Computed properties of Ta2SiC (Immm)

Ta2SiC was modelled from WC (P-6m2) by replacing 50% of the C by Si in an ordered pattern, then replacing W by Ta.

Method
The geometry is from r2SCAN (our DFT code, 500 eV cutoff) under symmetry constraints. Values from the hybrid HSE06 (our DFT code) and PBEsol (our DFT code) follow a separate relaxation.

Computing times, on virtual CPUs of a shared AMD EPYC server
Method | k-points | One run
r2SCAN (our DFT code) | 15×15×15 | 86 s on 1 CPU
r2SCAN (GPAW) | 15×15×15 | not given
PBEsol (our DFT code) | 15×15×15 | 80 s on 1 CPU
r2SCAN+SOC (our DFT code) | 15×15×15 | 2.9 min on 2 CPUs
OFR2 (VASP) | 15×15×15 | not given
HISS (our DFT code) | 12×12×12 | 1.9 min on 8 CPUs
HSE06 (our DFT code) | 12×12×12 | 69 s on 8 CPUs
RPA@r2SCAN (VASP) | n/a | not given
One run is the wall time to compute the 4-atom cell from scratch, at fixed geometry with those k-points, plus any analysis of its bands, orbitals and charges, which differs between methods. The RPA's time for a cell covers about twenty starts of its program, on the primitive cell and several k-meshes, which count as one run.

The formation energy's elemental references include diamond-cubic C. HSE06 tends to make a metal's bands too wide and its moments too large, so a GGA is often nearer to measurement. The density of states is a broadened average over interpolated bands, and can be 20% or more from the value at the Fermi level itself.

Structure
The crystal is orthorhombic (Immm). Its primitive cell in extended XYZ format, in Å:
4
Lattice="1.5265 -2.6015 3.7471 3.0162 -0.0213 -3.7471 -1.5265 2.6015 3.7471" pbc="T T T"
Si 0.366 1.509 1.874
C 1.893 -1.093 1.874
Ta 2.638 0.197 3.32
Ta 2.638 0.197 0.427

Properties
Property | r2SCAN | HSE06 | PBEsol
Formation energy (eV/atom) | −0.205 | −0.248 | −0.221
Volume per atom (Å³) | 14.64 | 14.55 | 14.31
Bulk modulus (GPa) | n/a | n/a | 191
Density of states at E_F (states/eV per atom) | 0.25 | 0.20 | 0.30
Shear modulus (GPa) | n/a | n/a | 104
Debye temperature from elasticity (K) | n/a | n/a | 407

It has no band gap in r2SCAN, and the states at the Fermi level are mainly Ta d. It has none in HISS or HSE06 either. The machine-learned potential PET-MAD-S 1.6 disagrees on the shear modulus, giving 54 GPa.

Stability
At 0 K, r2SCAN finds no imaginary vibration at the zone centre, though the machine-learned potential PET-MAD-S 1.6 finds it unstable, with imaginary vibration at the zone centre (down to 95i cm⁻¹). The RPA's numerical error is about 5 meV per atom in a crystal with a clear gap and 15 in one without, or at times three times that, so it doesn't resolve smaller differences. In RPA@r2SCAN (VASP), at the r2SCAN geometry, this crystal's formation energy from the elements is −0.192 eV/atom.